Relaxed structures: TiAg4

In TiAg4, one Ti atom in 6 was replaced by Sc or W. All runs used one cell of 30 atoms, in which the atoms and the lattice relaxed.

TiAg4 (C2/m), relaxed in r2SCAN:
{"group": "C2/m", "cell": {"a": 9.196, "b": 3.98, "c": 6.5, "beta": 134.97}, "sites": [["Ag", "4i", 0.1034, 0.5, 0.8069], ["Ag", "4i", 0.2035, 0, 0.6002], ["Ti", "2a", 0, 0, 0]]}

TiAg4 (C2/m), relaxed in PBEsol:
{"group": "C2/m", "cell": {"a": 9.082, "b": 3.959, "c": 6.421, "beta": 134.98}, "sites": [["Ag", "4i", 0.1034, 0.5, 0.8065], ["Ag", "4i", 0.2033, 0, 0.5999], ["Ti", "2a", 0, 0, 0]]}

TiAg4 (C2/m), relaxed in HSE06:
{"group": "C2/m", "cell": {"a": 9.26, "b": 3.967, "c": 6.546, "beta": 134.98}, "sites": [["Ag", "4i", 0.1035, 0.5, 0.3992], ["Ag", "4i", 0.2043, 0, 0.8078], ["Ti", "2a", 0, 0, 0]]}

TiAg4 (C2/m), relaxed in HSE12:
{"group": "C2/m", "cell": {"a": 9.296, "b": 3.927, "c": 6.572, "beta": 134.99}, "sites": [["Ag", "4i", 0.1034, 0.5, 0.808], ["Ag", "4i", 0.2048, 0, 0.6013], ["Ti", "2a", 0, 0, 0]]}

Sc substituting for Ti in TiAg4 (C2/m), 1 in 6, relaxed in r2SCAN:
{"group": "C2/m", "cell": {"a": 9.236, "b": 11.932, "c": 9.236, "beta": 90.02}, "sites": [["Ag", "4i", 0.0977, 0, 0.3041], ["Ag", "4i", 0.0982, 0.5, 0.7997], ["Ag", "4i", 0.1961, 0.5, 0.0968], ["Ag", "4i", 0.2001, 0, 0.5992], ["Ag", "8j", 0.0959, 0.3336, 0.3004], ["Ag", "8j", 0.0969, 0.1679, 0.7978], ["Ag", "8j", 0.2002, 0.334, 0.595], ["Ag", "8j", 0.2017, 0.1683, 0.098], ["Sc", "2a", 0, 0, 0], ["Ti", "2d", 0, 0.5, 0.5], ["Ti", "4g", 0, 0.3323, 0], ["Ti", "4h", 0, 0.1666, 0.5]]}

Sc substituting for Ti in TiAg4 (C2/m), 1 in 6, relaxed in PBEsol:
{"group": "C2/m", "cell": {"a": 9.108, "b": 11.901, "c": 9.11, "beta": 90.03}, "sites": [["Ag", "4i", 0.0978, 0, 0.3039], ["Ag", "4i", 0.0985, 0.5, 0.7995], ["Ag", "4i", 0.1964, 0.5, 0.097], ["Ag", "4i", 0.2003, 0, 0.5993], ["Ag", "8j", 0.0961, 0.3336, 0.3002], ["Ag", "8j", 0.0971, 0.1678, 0.7979], ["Ag", "8j", 0.2003, 0.3339, 0.5953], ["Ag", "8j", 0.2017, 0.1682, 0.0981], ["Sc", "2a", 0, 0, 0], ["Ti", "2d", 0, 0.5, 0.5], ["Ti", "4g", 0, 0.3325, 0], ["Ti", "4h", 0, 0.1665, 0.5]]}

Sc substituting for Ti in TiAg4 (C2/m), 1 in 6, relaxed in HSE06:
{"group": "C2/m", "cell": {"a": 9.3, "b": 11.905, "c": 9.302, "beta": 90.03}, "sites": [["Ag", "4i", 0.0972, 0, 0.3047], ["Ag", "4i", 0.0977, 0.5, 0.8], ["Ag", "4i", 0.1956, 0.5, 0.0964], ["Ag", "4i", 0.1998, 0, 0.5986], ["Ag", "8j", 0.0955, 0.3336, 0.3008], ["Ag", "8j", 0.0965, 0.1679, 0.7979], ["Ag", "8j", 0.1998, 0.334, 0.5947], ["Ag", "8j", 0.2016, 0.1685, 0.0979], ["Sc", "2a", 0, 0, 0], ["Ti", "2d", 0, 0.5, 0.5], ["Ti", "4g", 0, 0.3322, 0], ["Ti", "4h", 0, 0.1664, 0.5]]}

Sc substituting for Ti in TiAg4 (C2/m), 1 in 6, relaxed in HSE12:
{"group": "C2/m", "cell": {"a": 9.31, "b": 11.856, "c": 9.31, "beta": 90.02}, "sites": [["Ag", "4i", 0.0972, 0, 0.3047], ["Ag", "4i", 0.0977, 0.5, 0.8001], ["Ag", "4i", 0.1956, 0.5, 0.0964], ["Ag", "4i", 0.1997, 0, 0.5985], ["Ag", "8j", 0.0955, 0.3337, 0.3009], ["Ag", "8j", 0.0965, 0.1679, 0.7978], ["Ag", "8j", 0.1998, 0.334, 0.5947], ["Ag", "8j", 0.2016, 0.1686, 0.0979], ["Sc", "2a", 0, 0, 0], ["Ti", "2d", 0, 0.5, 0.5], ["Ti", "4g", 0, 0.3322, 0], ["Ti", "4h", 0, 0.1663, 0.5]]}

W substituting for Ti in TiAg4 (C2/m), 1 in 6, relaxed in r2SCAN:
{"group": "C2/m", "cell": {"a": 9.151, "b": 12.055, "c": 9.154, "beta": 90.02}, "sites": [["Ag", "4i", 0.0948, 0.5, 0.8003], ["Ag", "4i", 0.095, 0, 0.2982], ["Ag", "4i", 0.1997, 0, 0.5934], ["Ag", "4i", 0.2018, 0.5, 0.0963], ["Ag", "8j", 0.097, 0.3335, 0.3003], ["Ag", "8j", 0.0982, 0.1667, 0.8003], ["Ag", "8j", 0.1995, 0.1659, 0.0972], ["Ag", "8j", 0.1998, 0.333, 0.5976], ["Ti", "2d", 0, 0.5, 0.5], ["Ti", "4g", 0, 0.333, 0], ["Ti", "4h", 0, 0.1681, 0.5], ["W", "2a", 0, 0, 0]]}

W substituting for Ti in TiAg4 (C2/m), 1 in 6, relaxed in PBEsol:
{"group": "C2/m", "cell": {"a": 9.037, "b": 11.996, "c": 9.04, "beta": 90.02}, "sites": [["Ag", "4i", 0.0952, 0.5, 0.8], ["Ag", "4i", 0.0952, 0, 0.2984], ["Ag", "4i", 0.1999, 0, 0.594], ["Ag", "4i", 0.2015, 0.5, 0.0964], ["Ag", "8j", 0.0971, 0.3335, 0.3002], ["Ag", "8j", 0.0982, 0.1667, 0.8001], ["Ag", "8j", 0.1997, 0.166, 0.0974], ["Ag", "8j", 0.2, 0.3331, 0.5977], ["Ti", "2d", 0, 0.5, 0.5], ["Ti", "4g", 0, 0.3331, 0], ["Ti", "4h", 0, 0.168, 0.5], ["W", "2a", 0, 0, 0]]}

W substituting for Ti in TiAg4 (C2/m), 1 in 6, relaxed in HSE06:
{"group": "C2/m", "cell": {"a": 9.196, "b": 12.057, "c": 9.206, "beta": 90.01}, "sites": [["Ag", "4i", 0.0946, 0, 0.2981], ["Ag", "4i", 0.095, 0.5, 0.8005], ["Ag", "4i", 0.1991, 0, 0.5929], ["Ag", "4i", 0.2018, 0.5, 0.0965], ["Ag", "8j", 0.0963, 0.3337, 0.3004], ["Ag", "8j", 0.0982, 0.1668, 0.8004], ["Ag", "8j", 0.1996, 0.3329, 0.5967], ["Ag", "8j", 0.1996, 0.1656, 0.0972], ["Ti", "2d", 0, 0.5, 0.5], ["Ti", "4g", 0, 0.3323, 0], ["Ti", "4h", 0, 0.1683, 0.5], ["W", "2a", 0, 0, 0]]}

W substituting for Ti in TiAg4 (C2/m), 1 in 6, relaxed in HSE12:
{"group": "C2/m", "cell": {"a": 9.206, "b": 12.021, "c": 9.218, "beta": 90.0}, "sites": [["Ag", "4i", 0.0945, 0, 0.2981], ["Ag", "4i", 0.0957, 0.5, 0.7999], ["Ag", "4i", 0.1992, 0, 0.5927], ["Ag", "4i", 0.2018, 0.5, 0.097], ["Ag", "8j", 0.0963, 0.3338, 0.3003], ["Ag", "8j", 0.0982, 0.1668, 0.7999], ["Ag", "8j", 0.1994, 0.3327, 0.5963], ["Ag", "8j", 0.2003, 0.1654, 0.0973], ["Ti", "2d", 0, 0.5, 0.5], ["Ti", "4g", 0, 0.3318, 0], ["Ti", "4h", 0, 0.1682, 0.5], ["W", "2a", 0, 0, 0]]}
